Relaxed structures: Ca3N2

Films of Ca3N2 with (10-11) faces were cut to different thicknesses. Each has the bulk's composition, and bare surfaces. The in-plane lattice was held at the bulk's, and all atoms relaxed.

Ca3N2 (P-3m1), relaxed in LDA (CP2K):
{"group": "P-3m1", "cell": {"a": 3.803, "c": 6.605}, "sites": [["Ca", "1a", 0, 0, 0], ["Ca", "2d", "1/3", "2/3", 0.3389], ["N", "2d", "1/3", "2/3", 0.7675]]}

The (10-11) surface of Ca3N2 (P-3m1), 8.9 Å film, relaxed in LDA (CP2K):
15
Lattice="3.8033 0 0 -1.9017 7.3799 0 0 0 20.8849" pbc="T T F"
Ca 0 5.648 6.45
N 1.902 6.581 7.261
Ca 1.902 1.715 7.591
N 0 3.311 7.873
Ca 1.902 4.507 8.549
Ca 1.902 7.364 9.407
N 1.902 1.146 10.021
Ca 0 2.968 10.442
N 1.902 4.789 10.864
Ca 0 5.951 11.478
Ca 1.902 1.429 12.336
N 0 2.625 13.011
Ca 1.902 4.221 13.294
N 0 6.735 13.624
Ca 0 0.287 14.435

The (10-11) surface of Ca3N2 (P-3m1), 14.8 Å film, relaxed in HSE06 (our DFT code):
25
Lattice="3.8718 0 0 -1.9359 7.4371 0 0 0 26.8212" pbc="T T F"
Ca 0 5.683 6.422
N 1.936 6.609 7.2
Ca 1.936 1.685 7.56
N 0 3.275 7.825
Ca 1.936 4.494 8.487
Ca 1.936 7.406 9.385
N 1.936 1.082 10.085
Ca 0 2.974 10.463
N 1.936 4.875 10.785
Ca 0 6.001 11.411
Ca 1.936 1.458 12.417
N 0 2.539 13.12
Ca 1.936 4.486 13.411
N 0 6.434 13.701
Ca 0 0.078 14.404
Ca 0 2.971 15.41
N 1.936 4.098 16.036
Ca 0 5.999 16.358
N 0 0.454 16.736
Ca 1.936 1.567 17.436
Ca 1.936 4.479 18.334
N 0 5.698 18.996
Ca 1.936 7.288 19.261
N 1.936 2.363 19.621
Ca 0 3.29 20.399

The (10-11) surface of Ca3N2 (P-3m1), 14.8 Å film, relaxed in PBEsol (our DFT code):
25
Lattice="3.8344 0 0 -1.9172 7.4055 0 0 0 26.8212" pbc="T T F"
Ca 0 5.679 6.458
N 1.917 6.598 7.248
Ca 1.917 1.705 7.609
N 0 3.274 7.883
Ca 1.917 4.504 8.529
Ca 1.917 7.396 9.415
N 1.917 1.118 10.097
Ca 0 2.979 10.485
N 1.917 4.852 10.82
Ca 0 5.991 11.426
Ca 1.917 1.454 12.422
N 0 2.543 13.115
Ca 1.917 4.467 13.411
N 0 6.391 13.707
Ca 0 0.075 14.399
Ca 0 2.944 15.395
N 1.917 4.083 16.001
Ca 0 5.956 16.336
N 0 0.411 16.724
Ca 1.917 1.538 17.406
Ca 1.917 4.43 18.292
N 0 5.66 18.938
Ca 1.917 7.229 19.213
N 1.917 2.337 19.573
Ca 0 3.256 20.363

The (10-11) surface of Ca3N2 (P-3m1), 14.8 Å film, relaxed in r2SCAN (our DFT code):
25
Lattice="3.881 0 0 -1.9405 7.3748 0 0 0 26.8212" pbc="T T F"
Ca 0 5.553 6.418
N 1.94 6.508 7.199
Ca 1.94 1.592 7.544
N 0 3.197 7.821
Ca 1.94 4.402 8.485
Ca 1.94 7.295 9.39
N 1.94 1.039 10.088
Ca 0 2.916 10.46
N 1.94 4.811 10.781
Ca 0 5.94 11.406
Ca 1.94 1.43 12.421
N 0 2.515 13.122
Ca 1.94 4.449 13.411
N 0 6.382 13.7
Ca 0 0.093 14.4
Ca 0 2.958 15.415
N 1.94 4.086 16.04
Ca 0 5.982 16.361
N 0 0.484 16.733
Ca 1.94 1.603 17.431
Ca 1.94 4.496 18.336
N 0 5.7 19
Ca 1.94 7.305 19.277
N 1.94 2.389 19.622
Ca 0 3.345 20.404

The (10-11) surface of Ca3N2 (P-3m1), 14.8 Å film, relaxed in LDA (CP2K):
25
Lattice="3.8033 0 0 -1.9017 7.3799 0 0 0 26.8212" pbc="T T F"
Ca 0 5.684 6.47
N 1.902 6.609 7.282
Ca 1.902 1.72 7.629
N 0 3.286 7.912
Ca 1.902 4.511 8.555
Ca 0 0.009 9.439
N 1.902 1.139 10.119
Ca 0 2.985 10.514
N 1.902 4.838 10.841
Ca 0 5.985 11.437
Ca 1.902 1.447 12.429
N 0 2.543 13.112
Ca 1.902 4.452 13.411
N 0 6.36 13.709
Ca 0 0.077 14.392
Ca 0 2.918 15.384
N 1.902 4.065 15.98
Ca 0 5.918 16.307
N 0 0.384 16.702
Ca 1.902 1.514 17.382
Ca 1.902 4.392 18.266
N 0 5.618 18.909
Ca 1.902 7.184 19.192
N 1.902 2.295 19.539
Ca 0 3.219 20.351

The (10-11) surface of Ca3N2 (P-3m1), 17.8 Å film, relaxed in HSE06 (our DFT code):
30
Lattice="3.8718 0 0 -1.9359 7.4371 0 0 0 29.7893" pbc="T T F"
Ca 0 5.669 6.409
N 1.936 6.596 7.186
Ca 1.936 1.678 7.543
N 0 3.263 7.809
Ca 1.936 4.483 8.476
Ca 1.936 7.402 9.368
N 1.936 1.071 10.078
Ca 0 2.962 10.458
N 1.936 4.866 10.771
Ca 0 6 11.386
Ca 1.936 1.443 12.414
N 0 2.539 13.098
Ca 1.936 4.485 13.369
N 0 6.396 13.679
Ca 0 0.046 14.398
Ca 0 2.985 15.392
N 1.936 4.073 16.11
Ca 0 5.983 16.421
N 0 0.492 16.691
Ca 1.936 1.588 17.375
Ca 1.936 4.468 18.404
N 0 5.602 19.018
Ca 0 0.069 19.331
N 1.936 1.96 19.712
Ca 0 3.066 20.422
Ca 0 5.985 21.313
N 1.936 7.205 21.98
Ca 1.936 1.353 22.247
N 0 3.872 22.603
Ca 1.936 4.799 23.38

The (10-11) surface of Ca3N2 (P-3m1), 17.8 Å film, relaxed in PBEsol (our DFT code):
30
Lattice="3.8344 0 0 -1.9172 7.4055 0 0 0 29.7893" pbc="T T F"
Ca 0 5.678 6.459
N 1.917 6.598 7.248
Ca 1.917 1.708 7.606
N 0 3.274 7.881
Ca 1.917 4.504 8.531
Ca 1.917 7.401 9.413
N 1.917 1.118 10.101
Ca 0 2.978 10.49
N 1.917 4.852 10.82
Ca 0 5.995 11.418
Ca 1.917 1.453 12.428
N 0 2.55 13.107
Ca 1.917 4.474 13.39
N 0 6.356 13.702
Ca 0 0.056 14.397
Ca 0 2.962 15.393
N 1.917 4.068 16.088
Ca 0 5.95 16.399
N 0 0.468 16.682
Ca 1.917 1.565 17.362
Ca 1.917 4.428 18.371
N 0 5.572 18.969
Ca 0 0.04 19.3
N 1.917 1.9 19.689
Ca 0 3.022 20.376
Ca 0 5.919 21.259
N 1.917 7.149 21.908
Ca 1.917 1.31 22.183
N 0 3.825 22.541
Ca 1.917 4.746 23.331

The (10-11) surface of Ca3N2 (P-3m1), 17.8 Å film, relaxed in r2SCAN (our DFT code):
30
Lattice="3.881 0 0 -1.9405 7.3748 0 0 0 29.7893" pbc="T T F"
Ca 0 5.519 6.406
N 1.94 6.477 7.186
Ca 1.94 1.57 7.525
N 0 3.169 7.803
Ca 1.94 4.373 8.476
Ca 1.94 7.278 9.37
N 1.94 1.012 10.081
Ca 0 2.887 10.46
N 1.94 4.788 10.77
Ca 0 5.926 11.377
Ca 1.94 1.394 12.421
N 0 2.497 13.097
Ca 1.94 4.432 13.36
N 0 6.329 13.675
Ca 0 0.041 14.398
Ca 0 2.964 15.391
N 1.94 4.051 16.115
Ca 0 5.948 16.429
N 0 0.508 16.692
Ca 1.94 1.612 17.368
Ca 1.94 4.454 18.413
N 0 5.593 19.019
Ca 0 0.119 19.329
N 1.94 1.993 19.708
Ca 0 3.102 20.419
Ca 0 6.007 21.313
N 1.94 7.211 21.986
Ca 1.94 1.436 22.265
N 0 3.904 22.603
Ca 1.94 4.861 23.383

The (10-11) surface of Ca3N2 (P-3m1), 17.8 Å film, relaxed in LDA (CP2K):
30
Lattice="3.8033 0 0 -1.9017 7.3799 0 0 0 29.7893" pbc="T T F"
Ca 0 5.686 6.482
N 1.902 6.61 7.295
Ca 1.902 1.726 7.637
N 0 3.288 7.921
Ca 1.902 4.513 8.568
Ca 0 0.019 9.447
N 1.902 1.145 10.133
Ca 0 2.989 10.53
N 1.902 4.842 10.852
Ca 0 5.994 11.438
Ca 1.902 1.452 12.446
N 0 2.556 13.115
Ca 1.902 4.465 13.403
N 0 6.329 13.714
Ca 0 0.06 14.4
Ca 0 2.947 15.389
N 1.902 4.059 16.075
Ca 0 5.923 16.387
N 0 0.452 16.675
Ca 1.902 1.556 17.344
Ca 1.902 4.394 18.351
N 0 5.546 18.937
Ca 0 0.018 19.259
N 1.902 1.863 19.656
Ca 0 2.989 20.342
Ca 0 5.874 21.221
N 1.902 7.099 21.869
Ca 1.902 1.282 22.152
N 0 3.777 22.495
Ca 1.902 4.701 23.307
